NbMn3Ga2C2 (P3m1)

The starting structure is a calculated one from the Open Quantum Materials Database.

We optimised the atoms and lattice with plane-wave PBEsol in VASP, keeping the symmetry. We then ran r2SCAN (GPAW) on the result.

Computing times, on virtual CPUs of a shared Intel Xeon server
Method | k-points | One run
PBEsol (VASP) | 14×14×3 | not given
r2SCAN (GPAW) | 14×14×3 | 6.4 min on 8 CPUs
One run is the wall time to compute the 8-atom cell from scratch, at fixed geometry with those k-points, plus any analysis of its bands, orbitals and charges, which differs between methods.

The formation energy's elemental references include diamond-cubic C and antiferromagnetic fcc Mn. The density of states is a broadened average over interpolated bands, and can be 20% or more from the value at the Fermi level itself. The spins were started parallel.

The crystal is trigonal (P3m1). Its primitive cell in JSON:
{"lattice_angstrom": [[2.9478, 0.0, 0.0], [-1.4739, 2.5529, 0.0], [0.0, 0.0, 12.3605]], "species": ["C", "C", "Mn", "Mn", "Mn", "Ga", "Ga", "Nb"], "fractional": [[0.6667, 0.3333, 0.4208], [0.6667, 0.3333, 0.8897], [0.0, 0.0, 0.3418], [0.3333, 0.6667, 0.5008], [0.3333, 0.6667, 0.8196], [0.0, 0.0, 0.6601], [0.3333, 0.6667, 0.18], [0.0, 0.0, 0.9993]]}

Formation energy (eV/atom): PBEsol gives −0.274
Spin moment per atom (μB): PBEsol gives 0.61, r2SCAN gives 0.81
Volume per atom (Å³): PBEsol gives 11.63
Density of states within 0.4 eV of E_F (states/eV per atom): PBEsol gives 0.62, r2SCAN gives 0.43

It has no band gap in PBEsol, and the states at the Fermi level are mainly Mn d.